Relaxed structures: MnPd2In

In MnPd2In, one Mn atom in 8 was replaced by Mg, Fe or Ni. All runs used one cell of 32 atoms, in which the atoms and the lattice relaxed.

Mg substituting for Mn in MnPd2In (Fm-3m), 1 in 8, spin-polarized, relaxed in r2SCAN:
{"group": "Fm-3m", "cell": {"a": 12.766}, "sites": [["In", "8c", 0.25, 0.25, 0.25], ["In", "24e", 0, 0, 0.2502], ["Mg", "4a", 0, 0, 0], ["Mn", "4b", 0, 0, 0.5], ["Mn", "24d", 0, 0.25, 0.25], ["Pd", "32f", 0.1249, 0.1249, 0.3751], ["Pd", "32f", 0.1257, 0.1257, 0.1257]]}

Mg substituting for Mn in MnPd2In (Fm-3m), 1 in 8, spin-polarized, relaxed in PBEsol:
{"group": "Fm-3m", "cell": {"a": 12.636}, "sites": [["In", "8c", 0.25, 0.25, 0.25], ["In", "24e", 0, 0, 0.2503], ["Mg", "4a", 0, 0, 0], ["Mn", "4b", 0, 0, 0.5], ["Mn", "24d", 0, 0.25, 0.25], ["Pd", "32f", 0.1249, 0.1249, 0.3751], ["Pd", "32f", 0.1262, 0.1262, 0.1262]]}

Fe substituting for Mn in MnPd2In (Fm-3m), 1 in 8, spin-polarized, relaxed in r2SCAN:
{"group": "Fm-3m", "cell": {"a": 12.732}, "sites": [["Fe", "4a", 0, 0, 0], ["In", "8c", 0.25, 0.25, 0.25], ["In", "24e", 0, 0, 0.2506], ["Mn", "4b", 0, 0, 0.5], ["Mn", "24d", 0, 0.25, 0.25], ["Pd", "32f", 0.1233, 0.1233, 0.1233], ["Pd", "32f", 0.1252, 0.1252, 0.3748]]}

Fe substituting for Mn in MnPd2In (Fm-3m), 1 in 8, spin-polarized, relaxed in PBEsol:
{"group": "Fm-3m", "cell": {"a": 12.599}, "sites": [["Fe", "4a", 0, 0, 0], ["In", "8c", 0.25, 0.25, 0.25], ["In", "24e", 0, 0, 0.2505], ["Mn", "4b", 0, 0, 0.5], ["Mn", "24d", 0, 0.25, 0.25], ["Pd", "32f", 0.1237, 0.1237, 0.1237], ["Pd", "32f", 0.1251, 0.1251, 0.3749]]}

Ni substituting for Mn in MnPd2In (Fm-3m), 1 in 8, spin-polarized, relaxed in r2SCAN:
{"group": "Fm-3m", "cell": {"a": 12.71}, "sites": [["In", "8c", 0.25, 0.25, 0.25], ["In", "24e", 0, 0, 0.2481], ["Mn", "4b", 0, 0, 0.5], ["Mn", "24d", 0, 0.25, 0.25], ["Ni", "4a", 0, 0, 0], ["Pd", "32f", 0.1239, 0.1239, 0.1239], ["Pd", "32f", 0.1244, 0.1244, 0.3756]]}

Ni substituting for Mn in MnPd2In (Fm-3m), 1 in 8, spin-polarized, relaxed in PBEsol:
{"group": "Fm-3m", "cell": {"a": 12.584}, "sites": [["In", "8c", 0.25, 0.25, 0.25], ["In", "24e", 0, 0, 0.2481], ["Mn", "4b", 0, 0, 0.5], ["Mn", "24d", 0, 0.25, 0.25], ["Ni", "4a", 0, 0, 0], ["Pd", "32f", 0.1243, 0.1243, 0.3757], ["Pd", "32f", 0.1244, 0.1244, 0.1244]]}
